Relaxed structures: In2Ge2O7

In In2Ge2O7, one Ge atom in 6 was replaced by B, Si or Bi. All runs used one cell of 33 atoms, in which the atoms and the lattice relaxed.

In2Ge2O7 (C2/m), relaxed in vdW-DF3-opt2 (Quantum ESPRESSO):
{"group": "C2/m", "cell": {"a": 6.736, "b": 8.849, "c": 4.964, "beta": 102.32}, "sites": [["Ge", "4i", 0.2354, 0, 0.4079], ["In", "4g", 0, 0.3059, 0], ["O", "2c", 0, 0, 0.5], ["O", "4i", 0.0891, 0.5, 0.271], ["O", "8j", 0.2416, 0.1675, 0.2138]]}

In2Ge2O7 (C2/m), relaxed in r2SCAN+D3(BJ)-ATM (our DFT code):
{"group": "C2/m", "cell": {"a": 6.691, "b": 8.799, "c": 4.936, "beta": 102.39}, "sites": [["Ge", "4i", 0.2343, 0, 0.4076], ["In", "4g", 0, 0.3068, 0], ["O", "2c", 0, 0, 0.5], ["O", "4i", 0.0911, 0.5, 0.2726], ["O", "8j", 0.2403, 0.1658, 0.2124]]}

B substituting for Ge in In2Ge2O7 (C2/m), 1 in 6, spin-polarized, relaxed in HSE06 (our DFT code):
33
Lattice="-5.6105 0 -4.7578 -4.4119 -4.3427 4.7618 -4.4119 4.3427 4.7618" pbc="T T T"
B -4.656 0 -2.635
O -5.98 0 -2.066
Ge -7.693 0 -1.887
O -3.682 0 -1.534
O -8.063 -1.442 -0.905
O -8.063 1.442 -0.905
In -6.642 -2.681 -0.014
In -6.642 2.681 -0.014
O -5.255 -1.442 0.997
O -5.255 1.442 0.997
O -8.83 -3.246 1.12
O -8.83 3.246 1.12
O -9.738 0 1.256
O -2.878 0 1.306
Ge -5.557 0 1.938
O -7.26 0 2.179
Ge -8.882 0 2.777
O -11.337 0 3.421
O -4.773 0 3.483
O -5.83 -2.879 3.694
O -9.11 -1.463 3.679
O -9.11 1.463 3.679
O -5.83 2.879 3.694
In -7.768 -2.727 4.667
In -7.768 2.727 4.667
In -4.439 -1.735 4.778
In -4.439 1.735 4.778
O -6.436 -1.455 5.759
O -6.436 1.455 5.759
O -10.542 0 5.928
Ge -6.663 0 6.696
O -8.223 0 7.436
Ge -9.949 0 7.55

B substituting for Ge in In2Ge2O7 (C2/m), 1 in 6, spin-polarized, relaxed in PBEsol (our DFT code):
33
Lattice="-5.5608 0 -4.8173 -4.3021 -4.3739 4.7372 -4.3021 4.3739 4.7372" pbc="T T T"
B -4.559 0 -2.739
O -5.862 0 -2.147
Ge -7.608 0 -2.007
O -3.539 0 -1.654
O -7.936 -1.48 -1.045
O -7.936 1.48 -1.045
In -6.592 -2.703 -0.036
In -6.592 2.703 -0.036
O -8.62 -3.242 1.014
O -5.227 -1.435 0.975
O -5.227 1.435 0.975
O -8.62 3.242 1.014
O -9.429 0 1.107
O -2.777 0 1.194
Ge -5.503 0 1.956
O -7.095 0 2.612
Ge -8.854 0 2.769
O -11.036 0 3.278
O -4.517 0 3.403
O -5.735 -2.849 3.625
O -9.027 -1.563 3.564
O -9.027 1.563 3.564
O -5.735 2.849 3.625
In -7.641 -2.725 4.608
In -7.641 2.725 4.608
In -4.327 -1.739 4.733
In -4.327 1.739 4.733
O -6.306 -1.459 5.73
O -6.306 1.459 5.73
O -10.169 0 5.792
Ge -6.551 0 6.679
Ge -9.809 0 7.502
O -8.033 0 7.58

B substituting for Ge in In2Ge2O7 (C2/m), 1 in 6, spin-polarized, relaxed in r2SCAN (our DFT code):
33
Lattice="-5.6311 0 -4.7767 -4.392 -4.3382 4.7382 -4.392 4.3382 4.7382" pbc="T T T"
B -4.645 0 -2.656
O -5.972 0 -2.09
Ge -7.692 0 -1.937
O -3.67 0 -1.56
O -8.073 -1.443 -0.96
O -8.073 1.443 -0.96
In -6.658 -2.669 -0.025
In -6.658 2.669 -0.025
O -5.248 -1.447 0.986
O -5.248 1.447 0.986
O -8.797 -3.224 1.082
O -8.797 3.224 1.082
O -9.748 0 1.205
O -2.857 0 1.276
Ge -5.562 0 1.921
O -7.276 0 2.1
Ge -8.894 0 2.73
O -11.311 0 3.38
O -4.786 0 3.468
O -9.106 -1.48 3.614
O -9.106 1.48 3.614
O -5.824 -2.86 3.653
O -5.824 2.86 3.653
In -7.753 -2.715 4.632
In -7.753 2.715 4.632
In -4.42 -1.738 4.752
In -4.42 1.738 4.752
O -6.422 -1.458 5.745
O -6.422 1.458 5.745
O -10.463 0 5.864
Ge -6.639 0 6.685
Ge -9.917 0 7.504
O -8.18 0 7.474

B substituting for Ge in In2Ge2O7 (C2/m), 1 in 6, spin-polarized, relaxed in r2SCAN+D3(BJ)-ATM (our DFT code):
33
Lattice="-5.6261 0 -4.7795 -4.3739 -4.3252 4.7243 -4.3739 4.3252 4.7243" pbc="T T T"
B -4.633 0 -2.656
O -5.956 0 -2.084
Ge -7.676 0 -1.952
O -3.653 0 -1.568
O -8.059 -1.442 -0.978
O -8.059 1.442 -0.978
In -6.646 -2.656 -0.033
In -6.646 2.656 -0.033
O -5.232 -1.446 0.981
O -5.232 1.446 0.981
O -8.771 -3.212 1.067
O -8.771 3.212 1.067
O -9.726 0 1.181
O -2.838 0 1.263
Ge -5.55 0 1.914
O -7.262 0 2.079
Ge -8.882 0 2.708
O -11.272 0 3.357
O -4.772 0 3.457
O -5.809 -2.843 3.631
O -9.084 -1.484 3.585
O -9.084 1.484 3.585
O -5.809 2.843 3.631
In -7.729 -2.703 4.612
In -7.729 2.703 4.612
In -4.403 -1.738 4.736
In -4.403 1.738 4.736
O -6.401 -1.457 5.732
O -6.401 1.457 5.732
O -10.411 0 5.831
Ge -6.614 0 6.672
Ge -9.887 0 7.475
O -8.148 0 7.476

Si substituting for Ge in In2Ge2O7 (C2/m), 1 in 6, relaxed in HSE06 (our DFT code):
33
Lattice="-5.5872 0 -4.7919 -4.3939 -4.4065 4.795 -4.3939 4.4065 4.795" pbc="T T T"
Si -4.559 0 -2.851
O -6.106 0 -2.421
Ge -7.782 0 -1.951
O -3.698 0 -1.451
O -8.008 -1.456 -0.993
O -8.008 1.456 -0.993
In -6.668 -2.728 0.019
In -9.977 -1.717 0.01
In -9.977 1.717 0.01
In -6.668 2.728 0.019
O -8.659 -3.062 1.04
O -5.307 -1.44 1.006
O -5.307 1.44 1.006
O -8.659 3.062 1.04
O -9.613 0 1.277
O -2.983 0 1.272
Ge -5.556 0 1.968
O -7.178 0 2.542
Ge -8.882 0 2.868
O -11.262 0 3.442
O -4.646 0 3.466
O -5.787 -2.947 3.772
O -9.109 -1.477 3.776
O -9.109 1.477 3.776
O -5.787 2.947 3.772
In -7.739 -2.731 4.743
In -7.739 2.731 4.743
O -6.38 -1.45 5.791
O -6.38 1.45 5.791
O -10.578 0 6.052
Ge -6.602 0 6.742
O -8.175 0 7.447
Ge -9.887 0 7.645

Si substituting for Ge in In2Ge2O7 (C2/m), 1 in 6, relaxed in PBEsol (our DFT code):
33
Lattice="-5.5656 0 -4.8415 -4.3306 -4.4221 4.7902 -4.3306 4.4221 4.7902" pbc="T T T"
Si -4.546 0 -2.877
O -6.08 0 -2.398
Ge -7.803 0 -2.003
O -3.616 0 -1.506
O -7.967 -1.503 -1.073
O -7.967 1.503 -1.073
In -6.622 -2.731 -0.021
In -9.895 -1.735 -0.049
In -9.895 1.735 -0.049
In -6.622 2.731 -0.021
O -8.576 -3.072 1.001
O -5.277 -1.448 0.995
O -5.277 1.448 0.995
O -8.576 3.072 1.001
O -9.444 0 1.178
O -2.928 0 1.207
Ge -5.524 0 1.966
O -7.082 0 2.722
Ge -8.848 0 2.84
O -11.067 0 3.351
O -4.496 0 3.414
O -5.735 -2.922 3.724
O -9.042 -1.533 3.703
O -9.042 1.533 3.703
O -5.735 2.922 3.724
In -7.66 -2.734 4.709
In -7.66 2.734 4.709
O -6.299 -1.461 5.785
O -6.299 1.461 5.785
O -10.372 0 5.968
Ge -6.525 0 6.74
Ge -9.793 0 7.62
O -8.041 0 7.581

Si substituting for Ge in In2Ge2O7 (C2/m), 1 in 6, relaxed in r2SCAN (our DFT code):
33
Lattice="-5.61 0 -4.8012 -4.3925 -4.3981 4.7818 -4.3925 4.3981 4.7818" pbc="T T T"
Si -4.576 0 -2.854
O -6.125 0 -2.432
Ge -7.81 0 -1.979
O -3.707 0 -1.46
O -8.034 -1.464 -1.029
O -8.034 1.464 -1.029
In -6.686 -2.715 0.003
In -9.999 -1.722 -0.016
In -9.999 1.722 -0.016
In -6.686 2.715 0.003
O -8.667 -3.053 1.025
O -5.319 -1.441 1.005
O -5.319 1.441 1.005
O -8.667 3.053 1.025
O -9.602 0 1.235
O -2.977 0 1.248
Ge -5.574 0 1.968
O -7.183 0 2.58
Ge -8.904 0 2.841
O -11.264 0 3.408
O -4.64 0 3.452
O -5.801 -2.929 3.742
O -9.133 -1.491 3.733
O -9.133 1.491 3.733
O -5.801 2.929 3.742
In -7.75 -2.719 4.719
In -7.75 2.719 4.719
O -6.383 -1.451 5.783
O -6.383 1.451 5.783
O -10.554 0 6.008
Ge -6.611 0 6.735
O -8.167 0 7.484
Ge -9.892 0 7.614

Si substituting for Ge in In2Ge2O7 (C2/m), 1 in 6, relaxed in vdW-DF3-opt2 (Quantum ESPRESSO):
33
Lattice="-5.6242 0 -4.8433 -4.3744 -4.4127 4.7896 -4.3744 4.4127 4.7896" pbc="T T T"
Si -4.591 0 -2.876
O -6.135 0 -2.41
Ge -7.864 0 -2.025
O -3.666 0 -1.501
O -8.053 -1.507 -1.095
O -8.053 1.507 -1.095
In -6.693 -2.714 -0.029
In -6.693 2.714 -0.029
O -8.655 -3.059 1.002
O -5.337 -1.449 1.004
O -5.337 1.449 1.004
O -8.655 3.059 1.002
O -9.504 0 1.158
O -2.945 0 1.191
Ge -5.601 0 1.984
Ge -8.928 0 2.83
O -7.149 0 2.781
O -11.19 0 3.352
O -4.557 0 3.424
O -5.802 -2.905 3.712
O -9.146 -1.544 3.684
O -9.146 1.544 3.684
O -5.802 2.905 3.712
In -7.741 -2.717 4.703
In -7.741 2.717 4.703
In -4.373 -1.739 4.787
In -4.373 1.739 4.787
O -6.365 -1.464 5.797
O -6.365 1.464 5.797
O -10.454 0 5.953
Ge -6.611 0 6.755
Ge -9.883 0 7.613
O -8.12 0 7.629

Si substituting for Ge in In2Ge2O7 (C2/m), 1 in 6, relaxed in r2SCAN+D3(BJ)-ATM (our DFT code):
33
Lattice="-5.6027 0 -4.801 -4.3778 -4.3864 4.7711 -4.3778 4.3864 4.7711" pbc="T T T"
Si -4.568 0 -2.852
O -6.114 0 -2.428
Ge -7.802 0 -1.988
O -3.694 0 -1.464
O -8.02 -1.466 -1.042
O -8.02 1.466 -1.042
In -6.672 -2.704 -0.004
In -9.978 -1.722 -0.027
In -9.978 1.722 -0.027
In -6.672 2.704 -0.004
O -8.644 -3.043 1.016
O -5.307 -1.439 1.002
O -5.307 1.439 1.002
O -8.644 3.043 1.016
O -9.571 0 1.216
O -2.964 0 1.236
Ge -5.563 0 1.965
O -7.166 0 2.587
Ge -8.891 0 2.827
O -11.226 0 3.388
O -4.62 0 3.441
O -5.787 -2.915 3.725
O -9.114 -1.496 3.711
O -9.114 1.496 3.711
O -5.787 2.915 3.725
In -7.729 -2.708 4.703
In -7.729 2.708 4.703
O -6.364 -1.449 5.772
O -6.364 1.449 5.772
O -10.511 0 5.982
Ge -6.591 0 6.724
O -8.138 0 7.488
Ge -9.865 0 7.592

Bi substituting for Ge in In2Ge2O7 (C2/m), 1 in 6, spin-polarized, relaxed in HSE06 (our DFT code):
33
Lattice="-5.527 0 -4.8123 -4.4396 -4.514 4.9208 -4.4396 4.514 4.9208" pbc="T T T"
Bi -4.486 0 -2.972
Ge -7.783 0 -1.827
O -6.048 0 -1.634
O -3.419 0 -1.229
O -8.088 -1.545 -1.049
O -8.088 1.545 -1.049
In -6.634 -2.741 -0.005
In -6.634 2.741 -0.005
O -5.272 -1.457 1.055
O -5.272 1.457 1.055
O -8.491 -2.626 1.19
O -8.491 2.626 1.19
O -2.793 0 1.325
O -9.717 0 1.46
Ge -5.584 0 1.979
O -7.196 0 2.564
Ge -8.866 0 2.994
O -4.698 0 3.5
O -11.526 0 3.671
O -5.723 -3.047 3.93
O -5.723 3.047 3.93
O -9.124 -1.454 3.969
O -9.124 1.454 3.969
In -4.457 -1.655 4.867
In -4.457 1.655 4.867
In -7.74 -2.796 4.985
In -7.74 2.796 4.985
O -6.423 -1.445 5.917
O -6.423 1.445 5.917
O -10.928 0 6.317
Ge -6.739 0 6.881
O -8.443 0 7.171
Ge -10.045 0 7.875

Bi substituting for Ge in In2Ge2O7 (C2/m), 1 in 6, spin-polarized, relaxed in PBEsol (our DFT code):
33
Lattice="-5.5141 0 -4.8561 -4.3845 -4.5298 4.9139 -4.3845 4.5298 4.9139" pbc="T T T"
Bi -4.503 0 -2.993
Ge -7.805 0 -1.868
O -6.043 0 -1.592
O -3.361 0 -1.263
O -8.05 -1.607 -1.139
O -8.05 1.607 -1.139
In -6.6 -2.747 -0.049
In -6.6 2.747 -0.049
O -5.234 -1.473 1.043
O -5.234 1.473 1.043
O -8.434 -2.62 1.171
O -8.434 2.62 1.171
O -2.718 0 1.277
O -9.556 0 1.376
Ge -5.525 0 1.966
O -7.057 0 2.77
Ge -8.791 0 2.964
O -4.525 0 3.446
O -11.422 0 3.612
O -5.683 -3.027 3.89
O -9.057 -1.481 3.922
O -9.057 1.481 3.922
O -5.683 3.027 3.89
In -4.4 -1.671 4.858
In -4.4 1.671 4.858
In -7.658 -2.792 4.961
In -7.658 2.792 4.961
O -6.328 -1.453 5.911
O -6.328 1.453 5.911
O -10.867 0 6.251
Ge -6.683 0 6.874
O -8.404 0 7.087
Ge -10.009 0 7.848

Bi substituting for Ge in In2Ge2O7 (C2/m), 1 in 6, spin-polarized, relaxed in r2SCAN (our DFT code):
33
Lattice="-5.5329 0 -4.8079 -4.4366 -4.51 4.9074 -4.4366 4.51 4.9074" pbc="T T T"
Bi -4.534 0 -2.971
Ge -7.813 0 -1.826
O -6.07 0 -1.575
O -3.425 0 -1.241
O -8.101 -1.573 -1.08
O -8.101 1.573 -1.08
In -6.64 -2.737 -0.013
In -6.64 2.737 -0.013
O -5.272 -1.46 1.061
O -5.272 1.46 1.061
O -8.485 -2.602 1.212
O -8.485 2.602 1.212
O -2.752 0 1.298
O -9.667 0 1.429
Ge -5.582 0 1.981
O -7.154 0 2.679
Ge -8.856 0 2.982
O -4.64 0 3.473
O -11.55 0 3.654
O -5.726 -3.036 3.895
O -9.135 -1.459 3.947
O -9.135 1.459 3.947
O -5.726 3.036 3.895
In -4.451 -1.662 4.854
In -4.451 1.662 4.854
In -7.737 -2.788 4.96
In -7.737 2.788 4.96
O -6.405 -1.446 5.902
O -6.405 1.446 5.902
O -10.944 0 6.275
Ge -6.752 0 6.86
O -8.465 0 7.093
Ge -10.059 0 7.831

Bi substituting for Ge in In2Ge2O7 (C2/m), 1 in 6, spin-polarized, relaxed in r2SCAN+D3(BJ)-ATM (our DFT code):
33
Lattice="-5.5206 0 -4.7997 -4.4229 -4.4993 4.8946 -4.4229 4.4993 4.8946" pbc="T T T"
Bi -4.536 0 -2.967
Ge -7.803 0 -1.823
O -6.06 0 -1.559
O -3.417 0 -1.246
O -8.083 -1.579 -1.087
O -8.083 1.579 -1.087
In -6.624 -2.729 -0.015
In -6.624 2.729 -0.015
O -5.256 -1.46 1.06
O -5.256 1.46 1.06
O -8.462 -2.591 1.218
O -8.462 2.591 1.218
O -2.734 0 1.288
O -9.631 0 1.417
Ge -5.563 0 1.976
O -7.125 0 2.695
Ge -8.83 0 2.972
O -4.608 0 3.459
O -11.522 0 3.642
O -5.711 -3.025 3.877
O -9.111 -1.458 3.932
O -9.111 1.458 3.932
O -5.711 3.025 3.877
In -4.437 -1.662 4.843
In -4.437 1.662 4.843
In -7.714 -2.779 4.942
In -7.714 2.779 4.942
O -6.382 -1.444 5.888
O -6.382 1.444 5.888
O -10.918 0 6.248
Ge -6.733 0 6.842
O -8.445 0 7.061
Ge -10.037 0 7.803
